Relaxed structures from a DFT study of Er on Zr's site in ZrO2 (P42/nmc)

They can include metastable forms and reference structures, such as a clean host or a free molecule. Learned potentials proposed many of the starting structures, and made any amorphous part.

A periodic cell (ErO40Zr19, charge -1), relaxed in r2SCAN:
60
Lattice="3.6008 7.2017 -5.2272 3.6008 7.2017 5.2272 7.2017 -3.6008 -5.2272" pbc="T T T"
O 9.889 2.629 -8.121
O 8.131 4.525 -7.571
Zr 6.319 4.508 -6.517
Zr 9.919 4.507 -6.538
O 6.323 2.687 -5.516
O 9.886 2.712 -5.517
O 6.325 6.319 -5.484
O 9.881 6.304 -5.523
O 13.53 9.874 -5.501
O 8.109 8.111 -4.995
O 11.634 8.113 -4.952
O 8.127 0.896 -4.944
O 4.58 4.505 -4.938
O 8.076 4.502 -4.944
Zr 8.103 -0.922 -3.926
Zr 4.483 2.697 -3.92
Zr 8.103 2.698 -3.921
Zr 4.496 6.311 -3.919
Zr 8.102 6.319 -3.924
Zr 11.72 6.304 -3.926
Zr 8.109 9.885 -3.918
Zr 11.702 9.899 -3.925
O 6.298 -0.819 -2.909
O 2.693 2.705 -2.85
O 6.3 2.674 -2.9
O 9.908 2.728 -2.9
O 9.91 6.218 -2.907
O 6.3 6.267 -2.881
O 6.307 9.933 -2.881
O 9.917 9.971 -2.893
O 4.485 0.922 -2.362
O 4.417 8.103 -2.436
O 8.193 8.098 -2.44
O 8.119 0.923 -2.328
O 4.498 4.478 -2.323
O 8.091 4.479 -2.328
O 11.679 8.076 -2.343
O 8.109 11.727 -2.323
Zr 2.705 0.9 -1.309
Zr 6.296 0.912 -1.329
Zr 2.689 4.491 -1.291
Zr 6.297 4.514 -1.308
Zr 9.913 4.485 -1.327
Er 6.305 8.101 -1.31
Zr 9.894 8.094 -1.308
Zr 6.312 11.686 -1.306
O 2.681 2.681 -0.257
O 6.282 2.724 -0.274
O 9.929 6.295 -0.296
O 6.305 6.214 -0.18
O 6.306 9.986 -0.179
O 0.895 0.887 0.235
O 4.423 4.492 0.288
O 8.172 4.485 0.275
O 4.471 8.103 0.265
O 8.135 8.097 0.263
Zr 4.522 6.297 1.307
Zr 8.089 6.294 1.301
O 6.314 6.295 2.378
O 4.523 8.082 2.869

A periodic cell (ErO40Zr19, charge +1), relaxed in r2SCAN:
60
Lattice="3.6008 7.2017 -5.2272 3.6008 7.2017 5.2272 7.2017 -3.6008 -5.2272" pbc="T T T"
O 9.975 2.906 -8.097
O 7.977 4.517 -7.687
Zr 6.2 4.486 -6.572
Zr 9.593 4.533 -6.493
O 6.333 2.691 -5.555
O 9.849 2.716 -5.463
O 6.259 6.282 -5.509
O 9.804 6.351 -5.48
O 13.563 9.844 -5.512
O 8.026 8.131 -5.053
O 8.107 0.945 -5.04
O 4.556 4.434 -5.037
O 8.05 4.523 -5.018
O 11.661 8.146 -5.026
Zr 8.094 -0.816 -4.018
Zr 4.525 6.194 -4.013
Zr 4.504 2.658 -3.942
Zr 8.095 2.723 -3.949
Zr 8.133 6.364 -3.927
Zr 11.781 6.43 -3.889
Zr 8.08 9.862 -3.944
Zr 11.748 9.96 -3.947
O 6.367 -1.119 -2.889
O 6.294 2.697 -2.91
O 9.864 2.726 -2.876
O 9.967 6.255 -2.907
O 6.26 6.404 -2.878
O 6.245 9.794 -2.875
O 9.913 9.956 -2.948
O 2.745 2.667 -2.835
O 8.298 8.091 -2.528
O 4.524 0.811 -2.408
O 8.066 0.875 -2.427
O 4.502 4.535 -2.418
O 8.085 4.563 -2.403
O 11.79 8.146 -2.443
O 8.02 11.684 -2.419
Zr 9.994 8.105 -1.36
Zr 2.709 0.886 -1.314
Zr 6.291 0.931 -1.318
Zr 2.759 4.535 -1.287
Zr 6.297 4.542 -1.34
Zr 9.901 4.491 -1.34
Er 6.574 8.08 -1.29
Zr 6.223 11.65 -1.318
O 4.442 8.104 -1.146
O 2.645 2.725 -0.283
O 6.277 2.735 -0.308
O 9.995 6.312 -0.319
O 6.342 6.198 -0.151
O 6.289 9.966 -0.158
O 4.432 4.483 0.215
O 8.222 4.486 0.19
O 8.21 8.076 0.23
O 4.467 8.108 0.339
O 0.926 0.886 0.426
Zr 8.086 6.258 1.297
Zr 4.487 6.19 1.35
O 6.269 6.288 2.372
O 4.517 8.075 2.874

A periodic cell (ErO40Zr19, charge +1), relaxed in r2SCAN:
60
Lattice="3.6008 7.2017 -5.2272 3.6008 7.2017 5.2272 7.2017 -3.6008 -5.2272" pbc="T T T"
O 9.759 2.624 -8.005
O 8.091 4.48 -7.559
Zr 6.282 4.385 -6.537
Zr 9.918 4.443 -6.53
O 6.316 6.316 -5.508
O 9.909 6.256 -5.459
O 6.326 2.63 -5.439
O 9.95 2.686 -5.424
O 13.482 9.849 -5.429
O 4.586 4.487 -4.96
O 8.105 4.451 -4.964
O 8.146 8.081 -5.037
O 8.151 0.862 -4.917
O 11.634 8.069 -4.914
O 6.307 6.384 -4.027
Zr 8.094 -0.971 -3.91
Zr 4.594 2.675 -3.94
Zr 8.119 2.653 -3.912
Zr 4.207 6.294 -3.937
Zr 8.404 6.267 -3.95
Zr 11.852 6.291 -3.855
Zr 8.03 9.818 -3.908
Zr 11.594 9.85 -3.865
O 6.327 -0.937 -2.829
O 6.337 2.731 -2.795
O 2.835 2.768 -2.76
O 9.873 2.843 -2.829
O 10.05 6.213 -2.796
O 6.279 9.883 -2.805
O 9.824 9.9 -2.787
O 4.548 0.888 -2.396
O 4.468 7.908 -2.429
O 8.132 7.917 -2.445
O 8.122 0.921 -2.316
O 4.614 4.769 -2.304
O 8.004 4.783 -2.306
O 11.693 8.053 -2.289
O 8.065 11.741 -2.329
Zr 6.321 0.862 -1.292
Zr 2.781 0.988 -1.349
Zr 9.927 4.505 -1.311
Zr 9.868 8.019 -1.293
Zr 6.302 11.67 -1.278
Zr 6.317 4.417 -1.17
Zr 2.74 4.52 -1.25
Er 6.294 8.144 -1.213
O 2.701 2.668 -0.19
O 6.302 2.652 -0.175
O 6.301 6.21 -0.179
O 9.86 6.286 -0.21
O 6.322 9.99 -0.108
O 0.802 0.889 0.204
O 4.468 4.436 0.313
O 8.132 4.429 0.298
O 4.5 8.111 0.302
O 8.125 8.095 0.271
Zr 4.534 6.298 1.341
Zr 8.094 6.257 1.324
O 6.328 6.273 2.455
O 4.599 8.105 2.881

A periodic cell (ErO96Zr47, charge -1), relaxed in r2SCAN:
144
Lattice="0 -7.2017 10.4544 7.2017 -10.8025 0 7.2017 10.8025 0" pbc="T T T"
O 0.905 0.898 0.232
O 4.497 0.901 0.233
O 4.499 -6.296 0.27
O 8.097 -6.306 0.275
O 4.502 -2.695 0.273
O 8.105 -2.704 0.274
O 11.7 -2.704 0.274
O 8.107 0.901 0.274
O 11.699 0.9 0.273
O 4.506 4.497 0.276
O 8.105 4.506 0.27
O 8.101 8.107 0.273
Zr 8.098 -8.123 1.309
Zr 4.5 -4.492 1.306
Zr 8.106 -4.509 1.313
Zr 11.7 -4.509 1.313
Zr 0.895 -0.884 1.308
Zr 4.505 -0.881 1.307
Zr 8.107 -0.903 1.306
Zr 11.697 -0.904 1.307
Zr 4.508 2.682 1.31
Zr 8.106 2.707 1.302
Zr 11.7 2.706 1.302
Zr 8.104 6.309 1.306
O 6.288 -8.057 2.331
O 9.903 -8.063 2.332
O 2.701 -4.501 2.333
O 6.301 -4.5 2.338
O 9.903 -4.5 2.345
O 2.701 -0.938 2.33
O 6.315 -0.945 2.331
O 9.902 -0.902 2.349
O 13.489 -0.944 2.333
O 6.316 2.744 2.332
O 9.903 2.701 2.339
O 6.303 6.302 2.339
O 8.017 -9.901 2.796
O 4.587 0.899 2.796
O 4.492 -6.288 2.884
O 8.105 -6.293 2.895
O 0.901 -2.709 2.893
O 4.499 -2.709 2.893
O 8.112 -2.714 2.891
O 11.694 -2.714 2.891
O 8.099 0.9 2.883
O 11.707 0.9 2.883
O 4.502 4.51 2.895
O 8.112 4.514 2.885
Zr 6.309 -9.901 3.913
Zr 2.702 -6.292 3.919
Zr 6.3 -6.301 3.917
Zr 9.905 -6.317 3.93
Zr 2.7 -2.684 3.927
Zr 6.303 -2.7 3.92
Zr 9.903 -2.71 3.928
Zr 13.502 -2.699 3.921
Er 2.701 0.901 3.918
Zr 6.295 0.899 3.913
Zr 9.903 0.899 3.923
Zr 6.306 4.5 3.919
O 6.283 -11.699 4.947
O 6.284 -8.104 4.946
O 6.32 -0.898 4.947
O 6.321 2.697 4.947
O 9.903 2.706 4.946
O 9.904 -8.024 5.047
O 2.701 -4.488 4.959
O 6.302 -4.501 4.953
O 9.904 -4.515 4.966
O 13.504 -4.501 4.954
O 2.701 -0.978 5.045
O 9.903 -0.905 4.952
O 4.482 -9.902 5.506
O 8.058 -9.902 5.508
O 4.496 -6.296 5.494
O 8.06 -6.295 5.508
O 11.747 -6.296 5.509
O 0.858 -2.706 5.509
O 4.543 -2.706 5.508
O 8.107 -2.704 5.504
O 11.7 -2.705 5.505
O 4.545 0.9 5.508
O 8.122 0.9 5.505
O 8.107 4.506 5.494
Zr 8.12 -11.703 6.534
Zr 4.505 -8.1 6.529
Zr 8.12 -8.1 6.532
Zr 11.684 -8.102 6.534
Zr 0.897 -4.501 6.533
Zr 4.505 -4.5 6.533
Zr 8.101 -4.503 6.537
Zr 11.704 -4.503 6.537
Zr 4.485 -0.902 6.533
Zr 8.099 -0.9 6.535
Zr 11.706 -0.9 6.534
Zr 8.099 2.702 6.529
O 6.303 -11.703 7.567
O 9.904 -11.692 7.608
O 2.701 -8.102 7.563
O 6.303 -8.1 7.565
O 9.901 -8.111 7.609
O 2.701 -4.502 7.568
O 6.302 -4.499 7.571
O 9.903 -4.498 7.572
O 13.504 -4.5 7.572
O 6.301 -0.901 7.567
O 9.903 -0.902 7.567
O 6.301 2.701 7.564
O 8.106 -13.505 8.119
O 4.502 -9.901 8.114
O 8.102 -9.902 8.12
O 0.898 -6.302 8.097
O 4.504 -6.301 8.097
O 8.107 -6.299 8.117
O 11.698 -6.3 8.117
O 4.498 -2.702 8.119
O 8.101 -2.7 8.116
O 11.704 -2.7 8.117
O 4.501 0.9 8.119
O 8.102 0.901 8.114
Zr 6.304 -13.5 9.15
Zr 2.701 -9.898 9.146
Zr 6.3 -9.902 9.147
Zr 2.701 -6.301 9.135
Zr 6.301 -6.303 9.14
Zr 13.505 -6.304 9.14
Zr 9.903 -2.695 9.145
Zr 6.303 0.9 9.146
Zr 9.903 -9.908 9.159
Zr 9.903 -6.304 9.157
Zr 2.701 -2.701 9.159
Zr 6.3 -2.697 9.15
O 6.296 -15.307 10.177
O 6.303 -11.701 10.179
O 9.903 -11.71 10.201
O 2.701 -8.099 10.175
O 6.309 -8.099 10.177
O 9.903 -8.103 10.199
O 13.496 -8.1 10.177
O 2.701 -4.505 10.181
O 6.309 -4.504 10.178
O 9.903 -4.496 10.181
O 6.301 -0.899 10.18
O 9.903 -0.894 10.178

A periodic cell (ErO96Zr47, charge +1), relaxed in r2SCAN:
144
Lattice="0 -7.2017 10.4544 7.2017 -10.8025 0 7.2017 10.8025 0" pbc="T T T"
O 4.521 -2.713 0.224
O 0.851 0.916 0.177
O 4.547 0.918 0.173
O 8.094 8.088 0.224
O 4.496 -6.301 0.272
O 8.091 -6.317 0.28
O 8.111 -2.709 0.267
O 11.694 -2.712 0.268
O 8.11 0.892 0.279
O 11.702 0.887 0.279
O 4.516 4.487 0.281
O 8.121 4.503 0.273
Zr 0.602 -0.889 1.248
Zr 4.81 -0.89 1.246
O 2.706 -0.844 1.166
Zr 8.108 -8.128 1.283
Zr 4.48 -4.513 1.273
Zr 8.086 -4.506 1.333
Zr 11.73 -4.507 1.339
Zr 8.188 -0.915 1.284
Zr 11.624 -0.917 1.283
Zr 4.497 2.676 1.287
Zr 8.097 2.695 1.331
Zr 11.718 2.691 1.328
Zr 8.135 6.294 1.275
O 9.906 -4.532 2.33
O 6.233 -4.377 2.34
O 6.273 2.696 2.349
O 6.381 6.405 2.346
O 6.34 -8.109 2.353
O 9.903 -8.05 2.358
O 2.707 -4.451 2.377
O 6.465 -0.941 2.392
O 9.907 -0.899 2.395
O 13.348 -0.942 2.393
O 9.91 2.741 2.362
O 8.072 -10.066 2.769
O 4.541 0.745 2.765
O 4.511 -6.293 2.874
O 8.072 -6.233 2.897
O 8.134 -2.767 2.898
O 11.685 -2.774 2.901
O 0.993 -2.432 2.87
O 4.413 -2.42 2.873
O 8.121 0.96 2.897
O 11.695 0.96 2.896
O 8.109 4.505 2.877
O 4.534 4.563 2.9
Zr 6.323 -9.9 3.909
Zr 2.709 -6.348 3.916
Zr 9.904 -6.267 3.903
Zr 6.29 -2.692 3.911
Zr 9.91 -2.72 3.934
Zr 13.529 -2.693 3.915
Zr 6.289 0.903 3.91
Zr 6.321 4.494 3.946
Zr 6.292 -6.314 3.953
Zr 2.705 -2.779 4.007
Zr 9.909 0.895 3.95
Er 2.704 1.008 3.972
O 2.702 -0.953 4.921
O 6.331 -11.697 4.964
O 6.285 -8.113 4.962
O 2.706 -4.549 5
O 6.258 -4.495 4.954
O 9.906 -4.505 4.993
O 13.546 -4.495 4.96
O 6.282 -0.892 4.965
O 9.905 -0.922 4.979
O 6.322 2.692 4.958
O 9.905 2.69 5.001
O 9.905 -7.956 5.07
O 4.501 -9.917 5.501
O 8.084 -9.869 5.494
O 4.506 -6.326 5.489
O 8.026 -6.277 5.511
O 11.785 -6.277 5.51
O 0.899 -2.728 5.488
O 4.508 -2.726 5.488
O 8.064 -2.704 5.493
O 11.744 -2.704 5.495
O 4.528 0.932 5.491
O 8.114 0.889 5.501
O 8.105 4.479 5.491
Zr 8.123 -11.692 6.487
Zr 4.515 -8.12 6.546
Zr 8.13 -8.076 6.548
Zr 11.704 -8.076 6.545
Zr 0.893 -4.526 6.528
Zr 4.532 -4.527 6.524
Zr 8.109 -4.492 6.535
Zr 11.716 -4.495 6.538
Zr 4.497 -0.89 6.489
Zr 8.094 -0.906 6.528
Zr 11.73 -0.906 6.53
Zr 8.114 2.686 6.547
O 6.329 -11.703 7.57
O 9.911 -11.704 7.556
O 6.308 -8.101 7.588
O 9.916 -8.116 7.625
O 2.712 -4.529 7.584
O 6.318 -4.515 7.584
O 9.91 -4.484 7.591
O 13.508 -4.518 7.585
O 6.293 -0.9 7.571
O 9.911 -0.882 7.585
O 6.317 2.706 7.588
O 2.712 -8.113 7.653
O 8.119 -13.523 8.105
O 4.519 -9.929 8.091
O 8.117 -9.911 8.102
O 0.909 -6.287 8.069
O 4.519 -6.287 8.064
O 8.128 -6.304 8.115
O 11.696 -6.301 8.115
O 4.503 -2.718 8.107
O 8.109 -2.692 8.112
O 11.714 -2.692 8.112
O 4.506 0.89 8.103
O 8.101 0.874 8.09
Zr 6.325 -13.507 9.145
Zr 2.709 -10.022 9.091
Zr 6.321 -9.943 9.124
Zr 9.913 -9.923 9.135
Zr 6.314 -6.274 9.128
Zr 13.517 -6.276 9.126
Zr 2.72 -6.178 9.066
Zr 9.912 -2.755 9.146
Zr 2.71 -2.67 9.144
Zr 6.297 -2.704 9.145
Zr 6.301 0.858 9.126
Zr 9.915 -6.307 9.158
O 2.704 -8.087 10.145
O 6.268 -15.298 10.186
O 6.318 -11.72 10.184
O 9.901 -11.712 10.186
O 6.333 -8.108 10.198
O 9.906 -8.114 10.213
O 13.479 -8.113 10.201
O 2.703 -4.487 10.198
O 6.345 -4.495 10.188
O 9.912 -4.517 10.208
O 6.295 -0.917 10.187
O 9.911 -0.931 10.195

A periodic cell (ErO40Zr19, charge +1), relaxed in HSE06:
60
Lattice="3.6008 7.2017 -5.2272 3.6008 7.2017 5.2272 7.2017 -3.6008 -5.2272" pbc="T T T"
O 9.752 2.614 -8.018
O 8.087 4.481 -7.546
Zr 6.277 4.383 -6.536
Zr 9.902 4.44 -6.529
O 6.322 2.632 -5.456
O 6.316 6.318 -5.488
O 9.898 6.256 -5.474
O 9.946 2.681 -5.438
O 13.491 9.847 -5.441
O 8.112 4.448 -4.952
O 4.584 4.485 -4.951
O 8.149 8.084 -5.033
O 8.152 0.862 -4.903
O 11.623 8.07 -4.896
Zr 8.41 6.266 -3.953
O 6.308 6.38 -4.047
Zr 8.087 -0.967 -3.914
Zr 4.598 2.676 -3.943
Zr 8.117 2.654 -3.914
Zr 4.201 6.295 -3.94
Zr 11.858 6.291 -3.852
Zr 8.031 9.818 -3.914
Zr 11.591 9.852 -3.867
O 6.324 -0.932 -2.841
O 6.336 2.735 -2.812
O 2.839 2.762 -2.77
O 9.873 2.847 -2.84
O 10.056 6.205 -2.809
O 6.28 9.884 -2.824
O 9.825 9.912 -2.801
O 4.549 0.892 -2.385
O 4.447 7.907 -2.427
O 8.153 7.916 -2.449
O 8.124 0.925 -2.298
O 4.614 4.773 -2.289
O 8.007 4.788 -2.292
O 11.693 8.045 -2.274
O 8.066 11.749 -2.316
Zr 2.785 0.987 -1.354
Zr 6.321 0.863 -1.293
Zr 9.934 4.508 -1.31
Zr 9.874 8.021 -1.293
Zr 6.303 11.672 -1.276
Zr 6.322 4.411 -1.168
Zr 2.742 4.517 -1.247
Er 6.295 8.146 -1.214
O 2.703 2.662 -0.205
O 6.304 2.653 -0.186
O 6.301 6.196 -0.176
O 9.866 6.288 -0.224
O 6.318 10.001 -0.109
O 0.794 0.893 0.216
O 4.462 4.434 0.323
O 8.137 4.428 0.311
O 4.499 8.107 0.318
O 8.13 8.092 0.284
Zr 4.535 6.294 1.345
Zr 8.095 6.254 1.327
O 6.329 6.279 2.443
O 4.602 8.106 2.893

A periodic cell (ErO40Zr19, charge -1), relaxed in HSE06:
60
Lattice="3.6008 7.2017 -5.2272 3.6008 7.2017 5.2272 7.2017 -3.6008 -5.2272" pbc="T T T"
O 9.887 2.619 -8.135
O 8.13 4.526 -7.557
Zr 6.319 4.508 -6.516
Zr 9.911 4.506 -6.536
O 6.326 2.688 -5.53
O 9.882 2.711 -5.53
O 6.328 6.319 -5.499
O 9.88 6.304 -5.537
O 13.531 9.874 -5.515
O 8.108 8.112 -4.983
O 8.129 0.896 -4.932
O 4.589 4.507 -4.924
O 8.076 4.502 -4.931
O 11.625 8.117 -4.937
Zr 8.1 -0.923 -3.931
Zr 4.483 2.703 -3.915
Zr 8.103 2.698 -3.923
Zr 4.494 6.312 -3.92
Zr 8.108 6.321 -3.931
Zr 11.718 6.307 -3.925
Zr 8.111 9.887 -3.922
Zr 11.703 9.9 -3.923
O 6.297 -0.811 -2.922
O 2.691 2.704 -2.862
O 6.301 2.673 -2.913
O 9.908 2.729 -2.913
O 9.912 6.211 -2.921
O 6.303 6.261 -2.901
O 6.305 9.939 -2.901
O 9.92 9.981 -2.908
O 4.392 8.103 -2.438
O 8.216 8.098 -2.439
O 4.484 0.924 -2.346
O 8.117 0.925 -2.315
O 4.498 4.476 -2.309
O 8.093 4.476 -2.315
O 11.679 8.074 -2.33
O 8.109 11.727 -2.308
Zr 2.705 0.899 -1.308
Zr 6.295 0.912 -1.329
Zr 2.689 4.49 -1.289
Zr 6.296 4.506 -1.308
Zr 9.914 4.485 -1.328
Er 6.304 8.101 -1.31
Zr 9.9 8.095 -1.307
Zr 6.311 11.692 -1.307
O 2.678 2.679 -0.272
O 6.281 2.724 -0.288
O 9.929 6.295 -0.31
O 6.303 6.189 -0.179
O 6.307 10.01 -0.178
O 0.897 0.886 0.245
O 4.416 4.491 0.303
O 8.183 4.483 0.29
O 4.465 8.101 0.285
O 8.142 8.098 0.284
Zr 4.523 6.293 1.311
Zr 8.092 6.291 1.304
O 6.314 6.297 2.365
O 4.524 8.078 2.882

A periodic cell (ErO40Zr19, net moment 1 μB), relaxed in HSE06:
60
Lattice="3.6008 7.2017 -5.2272 3.6008 7.2017 5.2272 7.2017 -3.6008 -5.2272" pbc="T T T"
O 9.877 2.604 -8.133
O 8.143 4.512 -7.583
Zr 6.347 4.473 -6.576
Zr 9.922 4.528 -6.536
O 6.315 2.701 -5.506
O 9.948 2.744 -5.524
O 6.176 6.229 -5.481
O 9.872 6.303 -5.504
O 13.526 9.899 -5.519
O 8.153 0.924 -4.952
O 8.078 4.511 -4.966
O 8.025 8.063 -4.98
O 11.627 8.105 -4.959
O 4.428 4.416 -4.944
Zr 8.106 -0.893 -3.942
Zr 8.1 2.724 -3.941
Zr 8.105 6.298 -3.907
Zr 11.7 6.34 -3.879
Zr 4.476 6.362 -3.891
Zr 8.097 9.871 -3.939
Zr 11.706 9.884 -3.935
Zr 4.507 2.606 -3.821
O 6.302 -0.836 -2.897
O 6.325 2.674 -2.885
O 9.899 2.698 -2.92
O 9.912 6.21 -2.895
O 6.296 6.278 -2.886
O 6.3 9.948 -2.893
O 9.924 9.977 -2.903
O 2.682 2.665 -2.839
O 4.4 8.072 -2.454
O 8.235 8.104 -2.444
O 8.131 11.758 -2.355
O 4.494 0.932 -2.326
O 8.097 0.911 -2.348
O 4.511 4.467 -2.322
O 8.091 4.486 -2.335
O 11.682 8.069 -2.336
Zr 6.312 11.797 -1.421
Zr 2.676 0.871 -1.286
Zr 6.307 0.893 -1.308
Zr 2.713 4.498 -1.284
Zr 6.292 4.497 -1.297
Zr 9.907 4.514 -1.322
Er 6.333 8.103 -1.318
Zr 9.905 8.113 -1.304
O 2.678 2.68 -0.267
O 6.246 2.699 -0.272
O 9.936 6.309 -0.29
O 6.284 6.189 -0.174
O 6.467 10.135 -0.164
O 0.896 0.907 0.245
O 4.416 4.487 0.29
O 8.159 4.475 0.27
O 8.139 8.077 0.294
O 4.554 8.179 0.272
Zr 4.553 6.314 1.288
Zr 8.108 6.271 1.299
O 6.345 6.314 2.372
O 4.504 8.043 2.881

A periodic cell (ErO40Zr19, charge +1), relaxed in DD-RSH-CAM:
60
Lattice="3.6008 7.2017 -5.2272 3.6008 7.2017 5.2272 7.2017 -3.6008 -5.2272" pbc="T T T"
O 9.749 2.607 -8.033
O 8.085 4.48 -7.533
Zr 6.274 4.38 -6.533
Zr 9.895 4.437 -6.529
O 6.317 2.631 -5.471
O 9.943 2.681 -5.452
O 6.317 6.319 -5.49
O 9.885 6.254 -5.486
O 13.502 9.846 -5.452
O 8.153 8.087 -5.025
O 8.153 0.861 -4.888
O 8.114 4.444 -4.939
O 4.584 4.484 -4.939
O 11.616 8.07 -4.879
O 6.308 6.38 -4.061
Zr 8.41 6.265 -3.956
Zr 8.083 -0.966 -3.915
Zr 4.6 2.676 -3.944
Zr 8.118 2.653 -3.913
Zr 4.2 6.297 -3.942
Zr 8.03 9.82 -3.916
Zr 11.588 9.854 -3.867
Zr 11.863 6.29 -3.849
O 6.32 -0.929 -2.856
O 9.876 2.848 -2.852
O 6.337 2.736 -2.827
O 2.841 2.756 -2.779
O 10.059 6.201 -2.824
O 6.279 9.88 -2.836
O 9.825 9.921 -2.814
O 4.551 0.895 -2.373
O 4.436 7.905 -2.42
O 8.162 7.915 -2.445
O 8.125 0.927 -2.28
O 4.612 4.772 -2.276
O 8.011 4.788 -2.28
O 11.692 8.041 -2.258
O 8.067 11.752 -2.303
Zr 2.789 0.988 -1.355
Zr 6.32 0.863 -1.292
Zr 9.94 4.51 -1.313
Zr 9.874 8.019 -1.292
Zr 6.304 11.674 -1.273
Zr 6.325 4.413 -1.17
Zr 2.742 4.518 -1.248
Er 6.293 8.148 -1.214
O 2.708 2.662 -0.218
O 6.305 2.656 -0.198
O 6.301 6.19 -0.182
O 9.868 6.287 -0.24
O 6.314 10.007 -0.116
O 0.788 0.896 0.227
O 4.46 4.434 0.335
O 8.136 4.427 0.324
O 4.504 8.107 0.33
O 8.127 8.09 0.294
Zr 4.538 6.293 1.347
Zr 8.093 6.254 1.326
O 6.33 6.281 2.431
O 4.605 8.108 2.906

A periodic cell (ErO40Zr19, charge -1), relaxed in DD-RSH-CAM:
60
Lattice="3.6008 7.2017 -5.2272 3.6008 7.2017 5.2272 7.2017 -3.6008 -5.2272" pbc="T T T"
O 9.886 2.615 -8.149
O 8.129 4.527 -7.543
Zr 6.319 4.509 -6.515
Zr 9.908 4.505 -6.536
O 9.88 6.304 -5.551
O 6.327 2.689 -5.542
O 9.881 2.71 -5.543
O 6.329 6.319 -5.512
O 13.532 9.875 -5.529
O 8.106 8.112 -4.971
O 8.13 0.896 -4.919
O 4.592 4.509 -4.909
O 8.075 4.502 -4.918
O 11.621 8.118 -4.923
Zr 8.098 -0.923 -3.932
Zr 4.482 2.705 -3.914
Zr 8.103 2.697 -3.923
Zr 4.493 6.313 -3.921
Zr 8.111 6.322 -3.933
Zr 11.718 6.309 -3.924
Zr 8.112 9.886 -3.923
Zr 11.703 9.9 -3.923
O 6.296 -0.808 -2.937
O 2.691 2.702 -2.874
O 6.301 2.672 -2.925
O 9.908 2.73 -2.925
O 9.913 6.208 -2.936
O 6.303 6.26 -2.914
O 6.305 9.94 -2.914
O 9.92 9.985 -2.922
O 4.382 8.103 -2.432
O 8.226 8.098 -2.432
O 4.483 0.926 -2.334
O 8.116 0.927 -2.302
O 4.498 4.476 -2.295
O 8.094 4.475 -2.302
O 11.68 8.073 -2.316
O 8.109 11.727 -2.294
Zr 2.705 0.899 -1.307
Zr 6.294 0.911 -1.329
Zr 2.689 4.489 -1.287
Zr 6.297 4.503 -1.308
Zr 9.915 4.485 -1.328
Er 6.304 8.101 -1.31
Zr 9.903 8.096 -1.307
Zr 6.31 11.695 -1.307
O 2.676 2.679 -0.285
O 6.28 2.723 -0.302
O 9.93 6.295 -0.324
O 6.304 6.18 -0.185
O 6.307 10.02 -0.185
O 0.899 0.886 0.256
O 4.413 4.489 0.318
O 8.187 4.482 0.304
O 4.464 8.1 0.298
O 8.143 8.098 0.297
Zr 4.524 6.29 1.312
Zr 8.091 6.29 1.305
O 6.314 6.298 2.354
O 4.525 8.076 2.894

A periodic cell (ErO40Zr19, net moment 1 μB), relaxed in DD-RSH-CAM:
60
Lattice="3.6008 7.2017 -5.2272 3.6008 7.2017 5.2272 7.2017 -3.6008 -5.2272" pbc="T T T"
O 9.876 2.597 -8.148
O 8.149 4.518 -7.573
Zr 6.353 4.479 -6.58
Zr 9.92 4.529 -6.533
O 6.328 2.703 -5.524
O 9.942 2.745 -5.539
O 6.176 6.232 -5.492
O 9.866 6.306 -5.519
O 13.539 9.893 -5.53
O 8.079 4.511 -4.953
O 8.022 8.062 -4.967
O 8.149 0.922 -4.941
O 4.445 4.415 -4.922
O 11.612 8.105 -4.947
Zr 8.106 -0.888 -3.938
Zr 8.098 2.72 -3.94
Zr 8.105 6.299 -3.905
Zr 11.697 6.337 -3.879
Zr 4.478 6.381 -3.887
Zr 8.098 9.872 -3.942
Zr 11.704 9.882 -3.936
Zr 4.497 2.598 -3.82
O 6.3 -0.83 -2.913
O 6.322 2.676 -2.901
O 9.899 2.69 -2.933
O 9.912 6.201 -2.908
O 6.297 6.287 -2.891
O 6.303 9.939 -2.898
O 9.924 9.986 -2.916
O 2.673 2.659 -2.848
O 4.4 8.069 -2.441
O 8.236 8.105 -2.43
O 4.491 0.943 -2.315
O 8.098 0.91 -2.336
O 4.506 4.459 -2.305
O 8.089 4.485 -2.323
O 11.679 8.064 -2.328
O 8.135 11.761 -2.341
Zr 6.312 11.795 -1.428
Zr 2.674 0.869 -1.287
Zr 6.306 0.895 -1.317
Zr 2.711 4.497 -1.277
Zr 6.289 4.494 -1.3
Zr 9.906 4.511 -1.327
Er 6.333 8.11 -1.312
Zr 9.909 8.113 -1.298
O 2.673 2.678 -0.278
O 6.24 2.7 -0.285
O 9.936 6.306 -0.302
O 6.283 6.188 -0.187
O 6.491 10.151 -0.174
O 0.898 0.914 0.257
O 4.409 4.486 0.305
O 8.167 4.471 0.278
O 8.131 8.073 0.299
O 4.56 8.177 0.28
Zr 4.555 6.312 1.29
Zr 8.105 6.265 1.3
O 6.346 6.316 2.36
O 4.502 8.037 2.893
